Orthorhombic NiPt7Cu from first principles

This crystal was built from Ni8Cu (I4/mmm) by replacing 87.5% of the Ni by Pt in an ordered pattern.

Structure relaxed by r2SCAN in the program VASP. Relaxed separately: PBEsol (Quantum ESPRESSO) and the machine-learned potential SevenNet-l3i5.

Computing times, on virtual CPUs of a shared Intel Xeon server
Method | k-points | One run
r2SCAN (VASP) | 9×9×9 | not given
PBEsol (Quantum ESPRESSO) | 9×9×9 | 3.1 min on 16 CPUs
SevenNet-l3i5 | n/a | under 1 s on 1 CPU
PBEsol+DMFT (w2dynamics) | 10×10×10 | not given
One run is the wall time to compute the 9-atom cell from scratch, at fixed geometry with those k-points, plus any analysis of its bands, orbitals and charges, which differs between methods. DMFT's k-points and times are for primitive cells, which can have fewer atoms, and one run covers its bands and all the iterations of its loop.

The properties listed below are for a state with no moment on Ni. The density of states is a broadened average over interpolated bands, and can be 20% or more from the value at the Fermi level itself.

data_NiPt7Cu
_symmetry_space_group_name_H-M 'Imm2'
_symmetry_Int_Tables_number 44
_cell_length_a 3.846
_cell_length_b 8.251
_cell_length_c 8.218
_cell_angle_alpha 90
_cell_angle_beta 90
_cell_angle_gamma 90
loop_
_atom_site_label
_atom_site_fract_x
_atom_site_fract_y
_atom_site_fract_z
Pt1 0 0.3342 0.3373
Pt2 0 0.3407 0.6669
Pt3 0 0.3333 0.9962
Ni1 0 0 0.3296
Pt4 0 0 0.6664
Cu1 0 0 0.0032

Property | r2SCAN | PBEsol | SevenNet-l3i5
Formation energy (eV/atom) | −0.053 | −0.039 | −0.043
Volume per atom (Å³) | 14.49 | 14.16 | 14.85
Bulk modulus (GPa) | n/a | n/a | 225
Density of states within 0.4 eV of E_F (states/eV per atom) | 1.41 | 1.48 | n/a

It has no band gap in r2SCAN, and the states at the Fermi level are mainly Pt d. Dynamical mean-field theory (PBEsol+DMFT in w2dynamics; U = 8.5 eV and J = 0.93 eV on Ni d) describes the paramagnet at 600 K. Such results depend on U and J. The paramagnet is a Fermi liquid. It has a mass enhancement of 1.2 and no large unscreened d moment.

At 0 K, SevenNet-l3i5 finds no imaginary vibration in a supercell of 72 atoms.